Computed properties of Li2TeO4 (Cmcm)

Li2TeO4 was modelled from Li2SO4 (Cmcm) by replacing S by Te.

How was it computed?
We optimised the atoms and lattice with plane-wave PBEsol in VASP, keeping the symmetry. We then ran the hybrid HSE06@PBE (GPAW) and r2SCAN+D3(BJ) (GPAW) on the result. For comparison we relaxed it with the machine-learned potential MACE-MPA-0.

Computing times, on virtual CPUs of a shared server
Method | k-points | One run
PBEsol (VASP) | 6×6×5 | not given
r2SCAN+D3(BJ) (GPAW) | 6×6×5 | 4.6 min on 8 CPUs
HSE06@PBE (GPAW) | 3×3×3 | 97 s on 4 CPUs
MACE-MPA-0 | n/a | under 1 s on 1 CPU
One run is the wall time to compute the 14-atom cell from scratch, at fixed geometry with those k-points, plus any analysis of its bands, orbitals and charges, which differs between methods.

Spin-orbit coupling is left out of the properties listed below, though the crystal holds Te.

Where are the atoms?
data_Li2TeO4
_symmetry_space_group_name_H-M 'Cmcm'
_symmetry_Int_Tables_number 63
_cell_length_a 5.884
_cell_length_b 8.947
_cell_length_c 6.304
_cell_angle_alpha 90
_cell_angle_beta 90
_cell_angle_gamma 90
loop_
_atom_site_label
_atom_site_fract_x
_atom_site_fract_y
_atom_site_fract_z
Li1 0 0.5 0
Li2 0 0.1635 0.75
O1 0.2364 0.012 0.25
O2 0 0.2676 0.0137
Te1 0 0.1482 0.25

Te has 4 O at 1.83 to 1.85 Å.

What does the calculation predict?
Property | Method and value
Band gap (eV) | PBEsol gives 2.02, HSE06@PBE gives 3.83, r2SCAN+D3(BJ) gives 2.72
Formation energy (eV/atom) | PBEsol gives −1.469, MACE-MPA-0 gives −1.568
Volume per atom (Å³) | PBEsol gives 11.85, MACE-MPA-0 gives 12.28
Mean static permittivity | PBEsol gives 11.4
Harmonic-mean electron mass (m_e) | PBEsol gives 0.527, r2SCAN+D3(BJ) gives 0.576
Mean electronic permittivity | PBEsol gives 3.45

In PBEsol the gap is nearly direct; the valence edge is mainly O p. r2SCAN in the program VASP has no result, as its relaxation didn't settle in 14 steps.

What is known of its stability?
At 0 K, PBEsol finds almost no stiffness against one strain.